Relaxed structures: CuAl3

The crystal structure of CuAl3 was changed from C2/m to P4/mmm or Pm-3m. The composition was held, and the atoms and the lattice relaxed within each structure's symmetry.

CuAl3 (C2/m), relaxed in optB88-vdW (VASP):
{"group": "C2/m", "cell": {"a": 9.1, "b": 2.802, "c": 4.883, "beta": 101.86}, "sites": [["Al", "2d", 0, 0.5, 0.5], ["Al", "4i", 0.2397, 0.5, 0.2406], ["Cu", "2a", 0, 0, 0]]}

CuAl3 (C2/m), relaxed in r2SCAN+D4 (VASP):
{"group": "C2/m", "cell": {"a": 9.002, "b": 2.759, "c": 4.757, "beta": 101.31}, "sites": [["Al", "2d", 0, 0.5, 0.5], ["Al", "4i", 0.2408, 0.5, 0.242], ["Cu", "2a", 0, 0, 0]]}

CuAl3 (C2/m), relaxed in LDA (CP2K):
{"group": "C2/m", "cell": {"a": 8.93, "b": 2.742, "c": 4.755, "beta": 101.75}, "sites": [["Al", "2d", 0, 0.5, 0.5], ["Al", "4i", 0.2398, 0.5, 0.2408], ["Cu", "2a", 0, 0, 0]]}

CuAl3 (P4/mmm), relaxed in r2SCAN (our DFT code):
{"group": "P4/mmm", "cell": {"a": 2.767, "c": 7.633}, "sites": [["Al", "1b", 0, 0, 0.5], ["Al", "2h", 0.5, 0.5, 0.222], ["Cu", "1a", 0, 0, 0]]}

CuAl3 (P4/mmm), relaxed in PBEsol (our DFT code):
{"group": "P4/mmm", "cell": {"a": 2.774, "c": 7.637}, "sites": [["Al", "1b", 0, 0, 0.5], ["Al", "2h", 0.5, 0.5, 0.2203], ["Cu", "1a", 0, 0, 0]]}

CuAl3 (P4/mmm), relaxed in r2SCAN+D4 (VASP):
{"group": "P4/mmm", "cell": {"a": 2.754, "c": 7.597}, "sites": [["Al", "1b", 0, 0, 0.5], ["Al", "2h", 0.5, 0.5, 0.2229], ["Cu", "1a", 0, 0, 0]]}

CuAl3 (Pm-3m), relaxed in r2SCAN (our DFT code):
{"group": "Pm-3m", "cell": {"a": 3.887}, "sites": [["Al", "3c", 0, 0.5, 0.5], ["Cu", "1a", 0, 0, 0]]}

CuAl3 (Pm-3m), relaxed in optB88-vdW (VASP):
{"group": "Pm-3m", "cell": {"a": 3.933}, "sites": [["Al", "3c", 0, 0.5, 0.5], ["Cu", "1a", 0, 0, 0]]}

CuAl3 (Pm-3m), relaxed in r2SCAN+D4 (VASP):
{"group": "Pm-3m", "cell": {"a": 3.869}, "sites": [["Al", "3c", 0, 0.5, 0.5], ["Cu", "1a", 0, 0, 0]]}
